Tetragonal ZrAl2Ge from first principles

ZrAl2Ge was modelled from ZrAl2Si (I4/mmm) by replacing Si by Ge.

Method
VASP relaxed the cell in r2SCAN, with PBE PAW potentials (Al, Ge_d, Zr_sv), a 500 eV cutoff, Gaussian smearing of 0.1 eV. A copy was also relaxed with the machine-learned potential PET-OMAD-S.

Computing times, on virtual CPUs of a shared Intel Xeon server
Method | k-points | One run
r2SCAN (VASP) | 10×10×10 | not given
MS2 (GPAW) | 10×10×10 | 3.3 min on 2 CPUs
MS1 (VASP) | 10×10×10 | not given
HSE06 (VASP) | 8×8×8 | not given
PET-OMAD-S | n/a | under 1 s on 1 CPU
One run is the wall time to compute the 4-atom cell from scratch, at fixed geometry with those k-points, plus any analysis of its bands, orbitals and charges, which differs between methods. HSE06 (VASP) takes its exact exchange from every second k-point along each axis.

The thermal expansion is from quasi-harmonic theory to first order, for the perfect crystal. Against 74 measured crystals, r2SCAN's mean coefficient was typically 10% off, and one time in ten 30% or more. PBEsol's was no worse, at 9% and 21%. The phonons were computed in supercells, with k-meshes of their own and a smearing of 0.3 eV. The learned potential's expansion is only a rough guide: typically 10% off PBEsol's, and at times a third or more. A metal's electrons add a small part, which the learned potential leaves out. Against 8 measured crystals, r2SCAN and PBEsol were typically about a fifth too low across the c axis, and a tenth off along it. The c axis is each cell's own axis of highest symmetry.

Structure
The crystal is tetragonal (I4/mmm). Its primitive cell in POSCAR format:
ZrAl2Ge
1.0
-3.885 0 0
0 3.885 0
1.9425 -1.9425 -4.5761
Al Ge Zr
2 1 1
Direct
0.75 0.25 0.5
0.25 0.75 0.5
0.5 0.5 0
0 0 0

Properties
Formation energy (eV/atom): r2SCAN gives −0.477, PET-OMAD-S gives −0.520
Volume per atom (Å³): r2SCAN gives 17.27, PET-OMAD-S gives 17.06
Mean linear thermal expansion coefficient at 300 K (10⁻⁶/K): r2SCAN gives 11.2, PET-OMAD-S gives 16.9
Thermal expansion coefficient across the c axis at 300 K (10⁻⁶/K): r2SCAN gives 9.20, PET-OMAD-S gives 13.37

It has no band gap in r2SCAN, and the states at the Fermi level are mainly Zr d and Ge p. It has none in HSE06 either. RPA@r2SCAN in the program VASP has no result, as it didn't converge within the allowed steps.

Stability
At 0 K, r2SCAN finds no imaginary vibration at the zone centre.